Crystal record: Mg2ZnCd3Se4Te2 (Cm)

This crystal was built from MgZn2Se2Te (Cmc21; itself made from ZnSe by substitution) by replacing 75% of the Zn by Cd in an ordered pattern.

Method
VASP relaxed the cell in r2SCAN, with PBE PAW potentials (Mg, Zn, Se, Cd, Te), a 450 eV cutoff, Gaussian smearing of 0.02 eV. That geometry also served for the hybrid HSE06@PBE (GPAW). A copy was also relaxed with PBEsol (VASP).

Computing times, on virtual CPUs of a shared Intel Xeon server
Method | k-points | One run
r2SCAN (VASP) | 6×4×6 | not given
r2SCAN (GPAW) | 6×4×6 | 18 min on 8 CPUs
PBEsol (VASP) | 6×4×6 | not given
HSE06@PBE (GPAW) | 3×2×3 | 7.2 min on 4 CPUs
One run is the wall time to compute the 12-atom cell from scratch, at fixed geometry with those k-points, plus any analysis of its bands, orbitals and charges, which differs between methods.

Spin-orbit coupling is left out of the properties listed below, though the crystal holds Te.

Properties
Property | Method and value
Band gap (eV) | r2SCAN gives 1.32, HSE06@PBE gives 1.56, PBEsol gives 0.78
Formation energy (eV/atom) | r2SCAN gives −0.918, PBEsol gives −0.712
Volume per atom (Å³) | r2SCAN gives 28.89, PBEsol gives 28.39
Harmonic-mean electron mass (m_e) | r2SCAN gives 0.143, PBEsol gives 0.105

In r2SCAN the gap is direct; the valence edge is mainly Te p.

Stability
At 0 K, the machine-learned potential MACE-MPA-0 finds no imaginary vibration in a supercell of 24 atoms.

Structure
The crystal is monoclinic (Cm). Its primitive cell in POSCAR format:
Mg2ZnCd3Se4Te2
1.0
4.3445 0 0
0 0.0172 7.111
2.1722 -11.2201 -0.0272
Mg Cd Zn Se Te
2 3 1 4 2
Direct
0.9459 0.9928 0.1082
0.0569 0.493 0.8863
0.2844 0.0135 0.4312
0.3939 0.4927 0.2121
0.6048 0.9889 0.7904
0.7145 0.5165 0.5709
0.9495 0.6278 0.1011
0.3974 0.1161 0.2053
0.6088 0.6129 0.7824
0.0513 0.1284 0.8975
0.2736 0.6204 0.4527
0.7191 0.1471 0.5618